Relaxed structures: Mg2Cd3S3Se2

Films of Mg2Cd3S3Se2 with (100) faces were cut to different thicknesses. Each has the bulk's composition, and bare surfaces. Indices refer to the conventional cell of the ordered crystal (Imm2). On the tetragonal axes of the simpler crystal in which Mg and Cd aren't told apart, (100) is of the type {100}. The in-plane lattice was held at the bulk's, and all atoms relaxed.

Mg2Cd3S3Se2 (Imm2), relaxed in AM05 (SIESTA):
{"group": "Imm2", "cell": {"a": 4.193, "b": 4.196, "c": 29.259}, "sites": [["Cd", "2b", 0, 0.5, 0.4011], ["Cd", "2b", 0, 0.5, 0.6025], ["Cd", "2b", 0, 0.5, 0.7921], ["Mg", "2b", 0, 0.5, 0.0072], ["Mg", "2b", 0, 0.5, 0.1972], ["S", "2a", 0, 0, 0.1518], ["S", "2a", 0, 0, 0.5529], ["S", "2a", 0, 0, 0.7425], ["Se", "2a", 0, 0, 0.3466], ["Se", "2a", 0, 0, 0.9559]]}

The (100) surface of Mg2Cd3S3Se2 (Imm2), 4.2 Å film, relaxed in HSE06 (our DFT code):
20
Lattice="29.3043 0 0 0 4.1889 0 0 0 15.0795" pbc="T T F"
Se 13.202 0 5.736
Se 25.515 0 6.001
Mg 14.235 2.094 6.623
S 7.778 0 6.719
S 1.253 0 6.784
S 19.326 0 6.766
Cd 26.389 2.094 7.227
Cd 2.433 2.094 7.337
Mg 20.295 2.094 7.358
Cd 23.422 0 7.512
Cd 8.77 2.094 7.568
Mg 5.643 0 7.722
Cd 17.085 0 7.742
Cd 11.737 0 7.852
S 4.674 2.094 8.314
S 15.906 2.094 8.295
S 22.43 2.094 8.36
Mg 28.887 0 8.456
Se 10.863 2.094 9.079
Se 27.854 2.094 9.343

The (100) surface of Mg2Cd3S3Se2 (Imm2), 4.2 Å film, relaxed in PBEsol (our DFT code):
20
Lattice="29.0014 0 0 0 4.164 0 0 0 15.0795" pbc="T T F"
Se 13.142 0 5.905
Se 25.142 0 5.979
S 1.388 0 6.605
S 19.117 0 6.593
S 7.638 0 6.658
Mg 14.13 2.082 6.885
Cd 26.038 2.082 7.191
Cd 2.485 2.082 7.311
Mg 20.064 2.082 7.277
Cd 8.613 2.082 7.527
Cd 23.113 0 7.553
Mg 5.563 0 7.803
Cd 16.986 0 7.768
Cd 11.537 0 7.888
Mg 28.631 0 8.194
S 22.139 2.082 8.422
S 4.616 2.082 8.486
S 15.889 2.082 8.475
Se 10.641 2.082 9.1
Se 27.643 2.082 9.175

The (100) surface of Mg2Cd3S3Se2 (Imm2), 4.2 Å film, relaxed in r2SCAN (our DFT code):
20
Lattice="29.2735 0 0 0 4.1839 0 0 0 15.0795" pbc="T T F"
Se 13.045 0 5.757
Se 25.539 0 5.838
Mg 14.111 2.092 6.605
S 1.184 0 6.84
S 7.903 0 6.763
S 19.337 0 6.935
Cd 26.354 2.092 7.117
Cd 2.391 2.092 7.341
Cd 23.489 0 7.41
Mg 20.332 2.092 7.477
Mg 5.695 0 7.603
Cd 17.028 0 7.739
Cd 8.853 2.092 7.67
Cd 11.717 0 7.963
S 4.701 2.092 8.145
S 15.82 2.092 8.239
S 22.54 2.092 8.317
Mg 28.748 0 8.475
Se 10.903 2.092 9.241
Se 27.682 2.092 9.323

The (100) surface of Mg2Cd3S3Se2 (Imm2), 4.2 Å film, relaxed in AM05 (SIESTA):
20
Lattice="29.2624 0 0 0 4.1942 0 0 0 15.0795" pbc="T T F"
Se 13.32 0 5.844
Se 25.278 0 6.121
S 19.351 0 6.381
S 7.583 0 6.512
S 1.527 0 6.675
Mg 14.324 2.097 6.86
Mg 20.238 2.097 7.211
Cd 26.2 2.097 7.345
Cd 8.579 2.097 7.394
Cd 2.598 2.097 7.468
Cd 17.229 0 7.612
Cd 11.569 0 7.734
Cd 23.21 0 7.685
Mg 5.607 0 7.869
Mg 28.955 0 8.219
S 16.158 2.097 8.404
S 22.214 2.097 8.568
S 4.72 2.097 8.698
Se 10.647 2.097 8.958
Se 27.951 2.097 9.236

The (100) surface of Mg2Cd3S3Se2 (Imm2), 6.2 Å film, relaxed in HSE06 (our DFT code):
30
Lattice="29.3043 0 0 0 4.1889 0 0 0 17.159" pbc="T T F"
Se 24.693 0 6.248
Se 13.474 0 6.278
S 19.175 0 6.396
S 1.515 0 6.492
S 7.238 0 6.476
Mg 14.707 2.094 6.817
Mg 20.237 2.094 6.806
Cd 26.057 2.094 6.825
Cd 2.75 2.094 6.891
Cd 8.479 2.094 6.863
Mg 0.232 0 8.58
Mg 5.976 0 8.58
Cd 12.134 0 8.58
Cd 17.859 0 8.58
Cd 23.386 0 8.58
S 4.626 2.094 8.58
Se 10.469 2.094 8.58
S 16.365 2.094 8.58
S 21.887 2.094 8.58
Se 28.001 2.094 8.58
Cd 2.75 2.094 10.268
Cd 8.479 2.094 10.296
Mg 14.707 2.094 10.342
Cd 26.057 2.094 10.334
Mg 20.237 2.094 10.353
S 1.515 0 10.667
S 7.238 0 10.683
S 19.175 0 10.763
Se 13.474 0 10.881
Se 24.693 0 10.911

The (100) surface of Mg2Cd3S3Se2 (Imm2), 6.2 Å film, relaxed in PBEsol (our DFT code):
30
Lattice="29.0014 0 0 0 4.164 0 0 0 17.159" pbc="T T F"
Se 24.404 0 6.249
Se 13.318 0 6.259
S 18.937 0 6.376
S 1.494 0 6.481
S 7.195 0 6.469
Mg 14.563 2.082 6.825
Mg 20.008 2.082 6.818
Cd 2.702 2.082 6.946
Cd 8.411 2.082 6.92
Cd 25.741 2.082 6.878
Mg 0.236 0 8.58
Mg 5.953 0 8.58
Cd 12.068 0 8.58
Cd 17.703 0 8.58
Cd 23.149 0 8.58
S 4.597 2.082 8.58
Se 10.419 2.082 8.58
S 16.229 2.082 8.58
S 21.67 2.082 8.58
Se 27.7 2.082 8.58
Cd 2.702 2.082 10.213
Cd 8.411 2.082 10.239
Mg 14.563 2.082 10.334
Mg 20.008 2.082 10.341
Cd 25.741 2.082 10.281
S 1.494 0 10.679
S 7.195 0 10.69
S 18.937 0 10.783
Se 13.318 0 10.9
Se 24.404 0 10.91

The (100) surface of Mg2Cd3S3Se2 (Imm2), 6.2 Å film, relaxed in r2SCAN (our DFT code):
30
Lattice="29.2735 0 0 0 4.1839 0 0 0 17.159" pbc="T T F"
Se 24.638 0 6.244
Se 13.48 0 6.266
S 19.143 0 6.38
S 1.5 0 6.495
S 7.246 0 6.48
Mg 14.712 2.092 6.805
Mg 20.205 2.092 6.796
Cd 2.736 2.092 6.916
Cd 8.487 2.092 6.892
Cd 25.995 2.092 6.851
Mg 0.216 0 8.58
Mg 5.982 0 8.58
Cd 12.167 0 8.58
Cd 17.854 0 8.58
Cd 23.347 0 8.58
S 4.634 2.092 8.58
Se 10.499 2.092 8.58
S 16.358 2.092 8.58
S 21.846 2.092 8.58
Se 27.959 2.092 8.58
Cd 2.736 2.092 10.243
Cd 8.487 2.092 10.267
Cd 25.995 2.092 10.308
Mg 14.712 2.092 10.354
Mg 20.205 2.092 10.363
S 1.5 0 10.664
S 7.246 0 10.679
S 19.143 0 10.779
Se 13.48 0 10.893
Se 24.638 0 10.916

The (100) surface of Mg2Cd3S3Se2 (Imm2), 6.2 Å film, relaxed in AM05 (SIESTA):
30
Lattice="29.2624 0 0 0 4.1942 0 0 0 17.159" pbc="T T F"
Se 13.416 0 6.237
Se 24.619 0 6.218
S 19.095 0 6.346
S 1.508 0 6.449
S 7.243 0 6.431
Mg 14.688 2.097 6.825
Mg 20.195 2.097 6.817
Cd 2.734 2.097 6.93
Cd 8.477 2.097 6.893
Cd 25.977 2.097 6.861
Mg 0.259 0 8.58
Mg 6.023 0 8.58
Cd 12.158 0 8.58
Cd 17.885 0 8.58
Cd 23.383 0 8.58
S 4.638 2.097 8.58
Se 10.497 2.097 8.58
S 16.392 2.097 8.58
S 21.892 2.097 8.58
Se 27.956 2.097 8.58
Cd 2.734 2.097 10.229
Cd 8.477 2.097 10.266
Mg 14.688 2.097 10.335
Mg 20.195 2.097 10.342
Cd 25.977 2.097 10.299
S 1.508 0 10.71
S 7.243 0 10.728
S 19.095 0 10.813
Se 13.416 0 10.922
Se 24.619 0 10.941

The (100) surface of Mg2Cd3S3Se2 (Imm2), 8.3 Å film, relaxed in HSE06 (our DFT code):
40
Lattice="29.3043 0 0 0 4.1889 0 0 0 19.2386" pbc="T T F"
S 7.263 0 6.106
S 1.398 0 6.208
Se 13.719 0 6.278
Se 24.549 0 6.398
Cd 2.599 2.094 6.695
Cd 8.433 2.094 6.652
S 19.211 0 6.763
Mg 14.792 2.094 7.119
Cd 25.9 2.094 7.051
Mg 20.235 2.094 7.289
Mg 5.886 0 8.097
Cd 12 0 8.239
S 4.568 2.094 8.237
Mg 0.146 0 8.272
Se 10.38 2.094 8.389
Se 27.978 2.094 8.596
Cd 23.342 0 8.731
Cd 17.792 0 8.83
S 16.313 2.094 8.983
S 21.886 2.094 9.042
S 7.233 0 10.197
S 1.661 0 10.256
Cd 3.14 2.094 10.408
Cd 8.69 2.094 10.507
Se 13.326 0 10.643
Se 25.033 0 10.85
S 19.22 0 11.002
Mg 14.798 2.094 10.966
Cd 26.652 2.094 10.999
Mg 20.538 2.094 11.142
Mg 5.583 0 11.95
Mg 0.139 0 12.12
Cd 11.248 0 12.187
Cd 17.251 0 12.544
S 4.559 2.094 12.475
Cd 23.085 0 12.587
Se 9.897 2.094 12.84
S 16.051 2.094 13.031
Se 28.372 2.094 12.961
S 21.915 2.094 13.132

The (100) surface of Mg2Cd3S3Se2 (Imm2), 8.3 Å film, relaxed in PBEsol (our DFT code):
40
Lattice="29.0014 0 0 0 4.164 0 0 0 19.2386" pbc="T T F"
Se 13.369 0 6.209
S 1.519 0 6.346
S 7.12 0 6.31
Se 24.467 0 6.268
S 18.962 0 6.515
Cd 2.659 2.082 6.948
Cd 8.267 2.082 6.89
Mg 14.466 2.082 7.058
Mg 19.988 2.082 7.097
Cd 25.739 2.082 7.056
Cd 11.814 0 8.276
Mg 0.22 0 8.379
Mg 5.85 0 8.368
Cd 23.146 0 8.512
Cd 17.57 0 8.576
S 4.545 2.082 8.552
Se 10.236 2.082 8.56
Se 27.744 2.082 8.663
S 16.126 2.082 8.803
S 21.708 2.082 8.788
S 1.625 0 10.436
S 7.207 0 10.451
Se 13.243 0 10.575
S 19.045 0 10.687
Se 24.737 0 10.678
Cd 3.069 2.082 10.663
Cd 8.645 2.082 10.727
Mg 14.721 2.082 10.86
Mg 20.351 2.082 10.87
Cd 26.314 2.082 10.962
Mg 5.487 0 12.141
Cd 11.238 0 12.182
Mg 28.967 0 12.181
Cd 17.159 0 12.291
Cd 22.768 0 12.349
S 4.462 2.082 12.723
S 16.019 2.082 12.892
S 21.62 2.082 12.929
Se 9.966 2.082 12.971
Se 27.869 2.082 13.03

The (100) surface of Mg2Cd3S3Se2 (Imm2), 8.3 Å film, relaxed in r2SCAN (our DFT code):
40
Lattice="29.2735 0 0 0 4.1839 0 0 0 19.2386" pbc="T T F"
S 7.259 0 6.109
S 1.391 0 6.204
Se 13.714 0 6.271
Se 24.506 0 6.389
Cd 2.587 2.092 6.719
Cd 8.422 2.092 6.685
S 19.186 0 6.753
Mg 14.786 2.092 7.111
Cd 25.846 2.092 7.081
Mg 20.215 2.092 7.283
Mg 5.882 0 8.098
Cd 12.006 0 8.242
S 4.57 2.092 8.241
Mg 0.141 0 8.269
Se 10.384 2.092 8.403
Se 27.948 2.092 8.591
Cd 23.321 0 8.733
Cd 17.778 0 8.831
S 16.295 2.092 8.989
S 21.862 2.092 9.043
S 1.658 0 10.25
S 7.225 0 10.195
Cd 3.141 2.092 10.408
Cd 8.684 2.092 10.506
Se 13.311 0 10.648
Se 25.021 0 10.836
S 19.206 0 10.997
Mg 14.777 2.092 10.969
Cd 26.643 2.092 10.997
Mg 20.519 2.092 11.141
Mg 5.578 0 11.955
Mg 0.15 0 12.127
Cd 11.209 0 12.158
Cd 17.223 0 12.52
S 4.549 2.092 12.485
Cd 23.059 0 12.553
Se 9.869 2.092 12.849
S 16.028 2.092 13.034
Se 28.351 2.092 12.968
S 21.896 2.092 13.13

The (100) surface of Mg2Cd3S3Se2 (Imm2), 8.3 Å film, relaxed in AM05 (SIESTA):
40
Lattice="29.2624 0 0 0 4.1942 0 0 0 19.2386" pbc="T T F"
S 7.28 0 6.04
S 1.407 0 6.147
Se 13.688 0 6.218
Se 24.499 0 6.366
S 19.132 0 6.722
Cd 8.419 2.097 6.695
Cd 2.576 2.097 6.758
Cd 25.821 2.097 7.129
Mg 14.753 2.097 7.16
Mg 20.177 2.097 7.34
Mg 5.907 0 8.055
Mg 0.144 0 8.229
Cd 11.985 0 8.192
S 4.575 2.097 8.256
Se 10.383 2.097 8.42
Se 27.932 2.097 8.644
Cd 23.323 0 8.711
Cd 17.778 0 8.823
S 16.317 2.097 9.026
S 21.894 2.097 9.069
S 1.686 0 10.212
S 7.262 0 10.17
Cd 3.147 2.097 10.415
Cd 8.691 2.097 10.527
Se 13.301 0 10.595
Se 25.014 0 10.818
S 19.206 0 10.983
Mg 14.776 2.097 11.01
Cd 26.616 2.097 11.046
Mg 20.538 2.097 11.184
Mg 5.546 0 11.898
Mg 0.122 0 12.079
Cd 11.19 0 12.11
Cd 17.208 0 12.481
Cd 23.05 0 12.544
S 4.501 2.097 12.517
Se 9.868 2.097 12.872
Se 28.319 2.097 13.021
S 16.038 2.097 13.091
S 21.912 2.097 13.198
